Relaxed structures: InOCl

Sheets with different numbers of (001) layers were taken from layered InOCl, stacked as in the bulk. Indices refer to the conventional cell of the ordered crystal (Pmmn). Each sheet stands free in vacuum, and its atoms and in-plane lattice relaxed.

InOCl (Pmmn), relaxed in PBE+D3(BJ) (Quantum ESPRESSO):
{"group": "Pmmn", "origin": 2, "cell": {"a": 3.557, "b": 4.105, "c": 8.087}, "sites": [["Cl", "2b", 0.25, 0.75, 0.3483], ["In", "2a", 0.25, 0.25, 0.8753], ["O", "2b", 0.25, 0.75, 0.954]]}

A sheet of InOCl (Pmmn), 1 layer, relaxed in PBE+D3(BJ) (Quantum ESPRESSO):
6
Lattice="3.5488 0 0 0 4.1007 0 0 0 18.6393" pbc="T T F"
Cl 0 2.05 6.487
In 1.774 2.05 8.306
O 1.774 0 8.949
O 0 2.05 9.69
In 0 0 10.333
Cl 1.774 0 12.152

A sheet of InOCl (Pmmn), 2 layers, relaxed in PBE+D3(BJ) (Quantum ESPRESSO):
12
Lattice="3.5522 0 0 0 4.1024 0 0 0 26.7386" pbc="T T F"
Cl 0 2.051 6.486
In 1.776 2.051 8.304
O 1.776 0 8.944
O 0 2.051 9.687
In 0 0 10.326
Cl 1.776 0 12.136
Cl 0 2.051 14.602
In 1.776 2.051 16.412
O 1.776 0 17.052
O 0 2.051 17.794
In 0 0 18.434
Cl 1.776 0 20.252
